Cr4AlN3 (P63/mmc)

Cr4AlN3 was built from Ti4AlN3 (P63/mmc) by replacing Ti by Cr.

Method
The geometry is from PBEsol (VASP, 520 eV cutoff) under symmetry constraints. Single-point runs followed with TPSS (VASP). Values from the machine-learned potential PET-OMat-S follow a separate relaxation.

Computing times, on virtual CPUs of a shared server
Method | k-points | One run
PBEsol (VASP) | 14×14×2 | 5.8 min on 12 CPUs
TPSS (VASP) | 14×14×2 | 63 min on 6 CPUs
PET-OMat-S | n/a | under 1 s on 1 CPU
One run is the wall time to compute the 16-atom cell from scratch, at fixed geometry with those k-points, plus any analysis of its bands, orbitals and charges, which differs between methods.

Bulk Cr4AlN3 was computed with parallel spins. At its relaxed geometry under PBEsol, the lower of two antiparallel starts ends within 15 meV per magnetic atom, so the true order is left open.

Structure
The crystal is hexagonal (P63/mmc). Its primitive cell in POSCAR format:
Cr4AlN3
1.0
0 1.4183 -2.4565
0 1.4183 2.4565
22.1695 0 0
N Al Cr
6 2 8
Direct
0.6667 0.3333 0.1088
0.3333 0.6667 0.6088
0 0 0.5
0.6667 0.3333 0.3912
0.3333 0.6667 0.8912
0 0 0
0.6667 0.3333 0.75
0.3333 0.6667 0.25
0.3333 0.6667 0.4453
0.6667 0.3333 0.5547
0 0 0.6548
0 0 0.1548
0 0 0.8452
0.6667 0.3333 0.9453
0 0 0.3452
0.3333 0.6667 0.0547

Stability
At 0 K, PET-OMat-S finds no imaginary vibration in a supercell of 64 atoms.

Properties
Property | Method and value
Formation energy (eV/atom) | PBEsol gives −0.470, PET-OMat-S gives −0.412
Spin moment per atom (μB) | PBEsol gives 0.75, TPSS gives 0.98
Volume per atom (Å³) | PBEsol gives 9.65, PET-OMat-S gives 10.04
Bulk modulus (GPa) | PET-OMat-S gives 199

It has no band gap in PBEsol, and the states at the Fermi level are mainly Cr d.